Relaxed structures: Cs2HfCl4Br2

Films of Cs2HfCl4Br2 were cut with (001), (010), (100) or (110) faces. Each has the bulk's composition, and bare surfaces. Indices refer to the conventional cell of the ordered crystal (C2/m). On the hexagonal axes of the simpler crystal in which Cl and Br aren't told apart, (001) is of the type {0001}, (010) is of the type {11-20}, (100) is of the type {10-10} and (110) is of the type {10-10}. The in-plane lattice was held at the bulk's, and all atoms relaxed.

The (001) surface of Cs2HfCl4Br2 (C2/m), 12.2 Å film, relaxed in HSE06:
18
Lattice="7.5446 0 0 -3.7723 6.5307 0 0 0 22.2384" pbc="T T F"
Br 0 2.02 6.346
Cs 3.772 2.06 6.498
Cl -2.029 5.404 6.535
Cl 2.029 5.404 6.535
Hf 3.772 6.443 7.899
Cl 1.752 0.939 9.289
Cl 5.793 0.939 9.289
Cs 0 4.288 9.487
Br 3.772 4.314 9.464
Br 0 2.059 12.774
Cs 3.772 2.085 12.752
Cl -2.021 5.434 12.949
Cl 2.021 5.434 12.949
Hf 3.772 6.461 14.339
Cl 1.743 0.969 15.704
Cl 5.802 0.969 15.704
Cs 0 4.313 15.741
Br 3.772 4.353 15.893

The (001) surface of Cs2HfCl4Br2 (C2/m), 12.2 Å film, relaxed in PBEsol:
18
Lattice="7.3268 0 0 -3.6634 6.3728 0 0 0 22.2384" pbc="T T F"
Br 0 2.004 6.488
Cs 3.663 2.002 6.665
Cl -1.929 5.249 6.669
Cl 1.929 5.249 6.669
Hf 3.663 6.282 8.028
Cl 1.74 0.927 9.418
Cl 5.586 0.927 9.418
Cs 0 4.192 9.566
Br 3.663 4.165 9.577
Cs 3.663 2.028 12.673
Br 0 2.054 12.662
Cl -1.923 5.292 12.821
Cl 1.923 5.292 12.821
Hf 3.663 6.31 14.21
Cl 1.735 0.97 15.569
Cl 5.592 0.97 15.569
Cs 0 4.217 15.573
Br 3.663 4.215 15.75

The (001) surface of Cs2HfCl4Br2 (C2/m), 12.2 Å film, relaxed in r2SCAN:
18
Lattice="7.4313 0 0 -3.7157 6.4728 0 0 0 22.2384" pbc="T T F"
Br 0 2.032 6.458
Cs 3.716 2.041 6.584
Cl -1.971 5.356 6.63
Cl 1.971 5.356 6.63
Hf 3.716 6.389 7.998
Cl 1.752 0.936 9.396
Cl 5.679 0.936 9.396
Br 3.716 4.25 9.544
Cs 0 4.27 9.595
Cs 3.716 2.047 12.644
Br 0 2.066 12.695
Cl -1.964 5.381 12.842
Cl 1.964 5.381 12.842
Hf 3.716 6.401 14.24
Cl 1.744 0.96 15.609
Cl 5.687 0.96 15.609
Cs 0 4.276 15.654
Br 3.716 4.285 15.78

The (010) surface of Cs2HfCl4Br2 (C2/m), 14.7 Å film, relaxed in HSE06:
36
Lattice="6.4258 0.1061 0 0.109 13.062 0 0 0 27.4768" pbc="T T F"
Cl 5.046 5.605 6.43
Cl 1.488 7.563 6.43
Hf 0.054 6.531 8.036
Br 1.501 4.313 8.126
Br 5.034 8.855 8.126
Cs 4.747 2.642 8.283
Cs 1.788 10.526 8.283
Cl 5.088 5.696 9.907
Cl 1.447 7.472 9.907
Cl 1.388 0.959 9.988
Cl 5.147 12.209 9.988
Hf 0 0 11.777
Br 4.94 2.282 11.844
Br 1.595 10.886 11.844
Cs 1.602 4.462 11.851
Cs 4.932 8.706 11.851
Cl 1.406 1.012 13.502
Cl 5.129 12.156 13.502
Cl 5.075 5.625 13.975
Cl 1.46 7.543 13.975
Cs 4.878 2.175 15.626
Br 1.54 4.355 15.632
Br 4.994 8.813 15.632
Cs 1.657 10.993 15.626
Hf 0.054 6.531 15.7
Cl 5.092 5.678 17.489
Cl 1.443 7.49 17.489
Cl 1.393 0.941 17.57
Cl 5.142 12.227 17.57
Cs 1.734 3.995 19.194
Cs 4.801 9.173 19.194
Hf 0 0 19.441
Br 4.979 2.324 19.351
Br 1.556 10.844 19.351
Cl 1.434 1.032 21.047
Cl 5.101 12.136 21.047

The (010) surface of Cs2HfCl4Br2 (C2/m), 14.7 Å film, relaxed in PBEsol:
36
Lattice="6.1219 -0.0005 0 -0.1076 12.7451 0 0 0 27.4768" pbc="T T F"
Cl 4.645 5.329 6.589
Cl 1.369 7.416 6.589
Hf -0.054 6.373 8.178
Br 1.404 4.191 8.265
Br 4.61 8.554 8.265
Cs 4.468 2.416 8.437
Cs 1.547 10.329 8.437
Cl 4.697 5.419 10.049
Cl 1.317 7.326 10.049
Cl 1.382 0.948 10.057
Cl 4.633 11.797 10.057
Hf 0 0 11.85
Br 4.66 2.163 11.918
Cs 1.518 4.364 11.887
Cs 4.497 8.381 11.887
Br 1.355 10.582 11.918
Cl 1.407 1.005 13.558
Cl 4.608 11.739 13.558
Cl 4.662 5.367 13.919
Cl 1.353 7.378 13.919
Cs 4.551 2.008 15.59
Br 1.408 4.209 15.559
Hf -0.054 6.373 15.627
Br 4.606 8.535 15.559
Cs 1.464 10.736 15.59
Cl 1.371 0.953 17.428
Cl 4.686 5.424 17.42
Cl 1.328 7.321 17.42
Cl 4.643 11.791 17.428
Cs 1.6 3.956 19.04
Cs 4.414 8.788 19.04
Br 4.664 2.181 19.212
Br 1.35 10.563 19.212
Hf 0 0 19.299
Cl 1.423 1.043 20.888
Cl 4.592 11.701 20.888

The (010) surface of Cs2HfCl4Br2 (C2/m), 14.7 Å film, relaxed in r2SCAN:
36
Lattice="6.1899 -0.0181 0 -0.1454 12.9449 0 0 0 27.4768" pbc="T T F"
Cl 4.683 5.424 6.5
Cl 1.362 7.503 6.5
Hf -0.073 6.472 8.103
Br 1.382 4.267 8.184
Br 4.663 8.66 8.184
Cs 4.47 2.427 8.345
Cs 1.574 10.5 8.345
Cl 1.394 0.953 10.028
Cl 4.734 5.495 9.982
Cl 1.311 7.432 9.982
Cl 4.65 11.974 10.028
Hf 0 0 11.829
Br 4.729 2.165 11.886
Cs 1.569 4.427 11.862
Cs 4.476 8.5 11.862
Br 1.316 10.762 11.886
Cl 1.414 1.004 13.548
Cl 4.63 11.923 13.548
Cl 4.703 5.45 13.929
Cl 1.342 7.477 13.929
Cs 4.549 2.028 15.615
Br 1.388 4.29 15.591
Hf -0.073 6.472 15.648
Br 4.656 8.637 15.591
Cs 1.496 10.899 15.615
Cl 4.723 5.501 17.449
Cl 1.321 7.425 17.449
Cl 1.383 0.959 17.495
Cl 4.661 11.968 17.495
Cs 1.647 4.027 19.132
Cs 4.397 8.899 19.132
Br 4.735 2.187 19.293
Br 1.309 10.739 19.293
Hf 0 0 19.374
Cl 1.435 1.031 20.977
Cl 4.61 11.896 20.977

The (100) surface of Cs2HfCl4Br2 (C2/m), 12.7 Å film, relaxed in HSE06:
18
Lattice="6.4261 0 0 0 7.5446 0 0 0 23.6636" pbc="T T F"
Br 1.368 3.772 6.38
Cs 1.72 0 6.826
Cl 4.928 1.959 7.526
Cl 4.928 5.586 7.526
Hf 6.259 3.772 8.479
Cl 1.232 2.052 9.587
Cl 1.232 5.493 9.587
Br 4.736 3.772 10.647
Cs 4.835 0 10.812
Cs 1.424 3.772 12.851
Br 1.522 0 13.016
Cl 5.026 1.72 14.076
Cl 5.026 5.824 14.076
Hf 6.425 0 15.184
Cl 1.331 1.813 16.137
Cl 1.331 5.731 16.137
Cs 4.538 3.772 16.838
Br 4.89 0 17.284

The (100) surface of Cs2HfCl4Br2 (C2/m), 12.7 Å film, relaxed in PBEsol:
18
Lattice="6.1219 0 0 0 7.3268 0 0 0 23.6636" pbc="T T F"
Br 1.409 3.663 6.479
Cs 1.627 0 6.904
Cl 4.688 1.864 7.63
Cl 4.688 5.463 7.63
Hf 6.026 3.663 8.581
Cl 1.294 1.95 9.673
Cl 1.294 5.376 9.673
Br 4.521 3.663 10.731
Cs 4.543 0 10.79
Br 1.441 0 12.933
Cs 1.419 3.663 12.873
Cl 4.668 1.713 13.991
Cl 4.668 5.614 13.991
Hf 6.058 0 15.083
Cl 1.274 1.8 16.033
Cl 1.274 5.527 16.033
Cs 4.335 3.663 16.759
Br 4.553 0 17.184

The (100) surface of Cs2HfCl4Br2 (C2/m), 12.7 Å film, relaxed in r2SCAN:
18
Lattice="6.1899 0 0 0 7.4313 0 0 0 23.6636" pbc="T T F"
Br 1.409 3.716 6.408
Cs 1.672 0 6.801
Cl 4.745 1.911 7.583
Cl 4.745 5.52 7.583
Hf 6.1 3.716 8.535
Cl 1.31 1.988 9.619
Cl 1.31 5.444 9.619
Br 4.6 3.716 10.709
Cs 4.545 0 10.764
Cs 1.483 3.716 12.899
Br 1.428 0 12.954
Cl 4.718 1.728 14.045
Cl 4.718 5.703 14.045
Hf 6.118 0 15.128
Cl 1.283 1.804 16.081
Cl 1.283 5.627 16.081
Cs 4.356 3.716 16.862
Br 4.619 0 17.255

The (110) surface of Cs2HfCl4Br2 (C2/m), 12.7 Å film, relaxed in HSE06:
18
Lattice="6.4259 0.0919 0 0.0545 7.5422 0 0 0 23.6349" pbc="T T F"
Cl 4.888 3.978 6.575
Cs 4.617 0.153 6.725
Br 1.369 1.961 7.313
Cl 1.277 5.654 7.537
Hf 6.385 3.927 8.49
Cl 5.014 2.168 9.571
Br 4.899 5.749 9.735
Cl 1.41 3.766 10.47
Cs 1.497 0.095 10.733
Cs 4.874 3.839 12.902
Cl 4.96 0.168 13.165
Br 1.526 5.728 13.9
Cl 1.356 1.767 14.064
Hf 6.411 0.099 15.145
Cl 5.148 5.823 16.098
Br 5.001 1.973 16.322
Cs 1.754 3.781 16.91
Cl 1.537 7.499 17.06

The (110) surface of Cs2HfCl4Br2 (C2/m), 12.7 Å film, relaxed in PBEsol:
18
Lattice="6.1219 -0.0004 0 -0.0538 7.3505 0 0 0 23.6349" pbc="T T F"
Cl 4.549 3.771 6.668
Cs 4.382 0.01 6.826
Br 1.319 1.88 7.429
Cl 1.217 5.539 7.64
Hf 6.019 3.727 8.587
Cl 4.654 1.972 9.651
Br 4.542 5.533 9.809
Cl 1.326 3.668 10.57
Cs 1.472 0.11 10.758
Cs 4.543 3.635 12.877
Cl 4.689 0.078 13.065
Br 1.419 5.563 13.825
Cl 1.361 1.774 13.984
Hf 6.118 0.019 15.048
Cl 4.745 5.557 15.995
Br 4.696 1.865 16.206
Cs 1.634 3.735 16.809
Cl 1.412 7.325 16.967

The (110) surface of Cs2HfCl4Br2 (C2/m), 12.7 Å film, relaxed in r2SCAN:
18
Lattice="6.1899 -0.0157 0 -0.0727 7.4632 0 0 0 23.6349" pbc="T T F"
Cl 4.601 3.817 6.617
Cs 4.403 0 6.733
Br 1.316 1.925 7.379
Cl 1.221 5.601 7.581
Hf 6.08 3.772 8.544
Cl 4.708 2.008 9.614
Br 4.605 5.601 9.768
Cl 1.329 3.728 10.536
Cs 1.537 0.113 10.746
Cs 4.535 3.675 12.889
Cl 4.743 0.059 13.099
Br 1.394 5.65 13.867
Cl 1.365 1.78 14.021
Hf 6.182 0 15.091
Cl 4.779 5.65 16.054
Br 4.756 1.863 16.256
Cs 1.669 3.788 16.902
Cl 1.399 7.434 17.018
